Relaxed structures: GaAlAsSb

In GaAlAsSb, one Al atom in 9 was replaced by Ti, Cd or Sn. All runs used one cell of 36 atoms, in which the atoms and the lattice relaxed.

Ti substituting for Al in GaAlAsSb (P3m1), 1 in 9, spin-polarized, relaxed in PBEsol (GPAW):
{"group": "R3m", "cell": {"a": 12.532, "c": 20.711}, "sites": [["Al", "3a", 0, 0, 0.0515], ["Al", "3a", 0, 0, 0.3832], ["Al", "18c", 0.0001, 0.331, 0.7167], ["As", "3a", 0, 0, 0.2636], ["As", "3a", 0, 0, 0.5902], ["As", "3a", 0, 0, 0.9321], ["As", "18c", 0.0011, 0.3334, 0.2639], ["Ga", "9b", 0.221, 0.442, 0.2243], ["Ga", "9b", 0.2219, 0.4439, 0.5626], ["Ga", "9b", 0.2222, 0.4444, 0.8937], ["Sb", "9b", 0.2169, 0.1084, 0.7675], ["Sb", "9b", 0.2216, 0.4433, 0.0965], ["Sb", "9b", 0.2218, 0.4436, 0.7655], ["Ti", "3a", 0, 0, 0.7098]]}

Cd substituting for Al in GaAlAsSb (P3m1), 1 in 9, relaxed in PBEsol (GPAW):
{"group": "R3m", "cell": {"a": 12.503, "c": 20.843}, "sites": [["Al", "3a", 0, 0, 0.05], ["Al", "3a", 0, 0, 0.3822], ["Al", "18c", 0.0017, 0.335, 0.3825], ["As", "3a", 0, 0, 0.2633], ["As", "3a", 0, 0, 0.5912], ["As", "3a", 0, 0, 0.9311], ["As", "18c", 0.002, 0.3341, 0.264], ["Cd", "3a", 0, 0, 0.7136], ["Ga", "9b", 0.2209, 0.1105, 0.5574], ["Ga", "9b", 0.2213, 0.4427, 0.5618], ["Ga", "9b", 0.2219, 0.4437, 0.8936], ["Sb", "9b", 0.2194, 0.4388, 0.4356], ["Sb", "9b", 0.2216, 0.4432, 0.0969], ["Sb", "9b", 0.2219, 0.4437, 0.7656]]}

Sn substituting for Al in GaAlAsSb (P3m1), 1 in 9, relaxed in PBEsol (GPAW):
{"group": "R3m", "cell": {"a": 12.618, "c": 20.655}, "sites": [["Al", "3a", 0, 0, 0.3829], ["Al", "3a", 0, 0, 0.7162], ["Al", "18c", 0.0013, 0.331, 0.3825], ["As", "3a", 0, 0, 0.2626], ["As", "3a", 0, 0, 0.5964], ["As", "3a", 0, 0, 0.9243], ["As", "18c", 0, 0.3337, 0.2631], ["Ga", "9b", 0.2206, 0.4413, 0.5596], ["Ga", "9b", 0.2217, 0.4434, 0.8959], ["Ga", "9b", 0.222, 0.111, 0.5605], ["Sb", "9b", 0.2155, 0.431, 0.767], ["Sb", "9b", 0.2213, 0.1106, 0.4314], ["Sb", "9b", 0.2216, 0.1108, 0.7643], ["Sn", "3a", 0, 0, 0.052]]}
